Relaxed structures: BiAsSe2Te

A second layer was laid on a sheet of BiAsSe2Te, in different stackings. The atoms and the in-plane lattice relaxed, and the threefold axis kept the layers from sliding.

A sheet of BiAsSe2Te, relaxed in PBE+D3(BJ) (VASP):
5
Lattice="4.0201 0 0 -2.01 3.4815 0 0 0 19.7104" pbc="T T F"
Te 0 0 6.569
As 2.01 1.16 8.163
Se 0 2.321 9.801
Bi 0 0 11.779
Se 2.01 1.16 13.421

A sheet of BiAsSe2Te, two layers, parallel, Te over Bi, relaxed in PBE+D3(BJ) (VASP):
10
Lattice="4.0209 0 0 -2.0105 3.4822 0 0 0 29.5986" pbc="T T F"
Te 0 0 6.482
As 2.01 1.161 8.074
Se 0 2.321 9.714
Bi 0 0 11.681
Se 2.01 1.161 13.335
Te 0 0 16.272
As 2.01 1.161 17.867
Se 0 2.321 19.498
Bi 0 0 21.475
Se 2.01 1.161 23.117

A sheet of BiAsSe2Te, two layers, parallel, Te over Se, relaxed in PBE+D3(BJ) (VASP):
10
Lattice="4.016 0 0 -2.008 3.4779 0 0 0 30.2986" pbc="T T F"
Te 0 0 6.489
As 2.008 1.159 8.083
Se 0 2.319 9.724
Bi 0 0 11.697
Se 2.008 1.159 13.351
Te 2.008 1.159 16.952
As 0 2.319 18.552
Se 0 0 20.189
Bi 2.008 1.159 22.168
Se 0 2.319 23.812

A sheet of BiAsSe2Te, two layers, turned 180°, Te over Bi, relaxed in PBE+D3(BJ) (VASP):
10
Lattice="4.0221 0 0 -2.0111 3.4832 0 0 0 29.5986" pbc="T T F"
Te 0 0 6.54
As 2.011 1.161 8.129
Se 0 2.322 9.771
Bi 0 0 11.737
Se 2.011 1.161 13.394
Te 0 0 16.212
As 0 2.322 17.803
Se 2.011 1.161 19.445
Bi 0 0 21.421
Se 0 2.322 23.063

A sheet of BiAsSe2Te, two layers, turned 180°, Te over Se, relaxed in PBE+D3(BJ) (VASP):
10
Lattice="4.017 0 0 -2.0085 3.4788 0 0 0 30.2986" pbc="T T F"
Te 0 0 6.481
As 2.008 1.16 8.074
Se 0 2.319 9.714
Bi 0 0 11.686
Se 2.008 1.16 13.339
Te 2.008 1.16 16.965
As 0 0 18.564
Se 0 2.319 20.198
Bi 2.008 1.16 22.176
Se 0 0 23.82
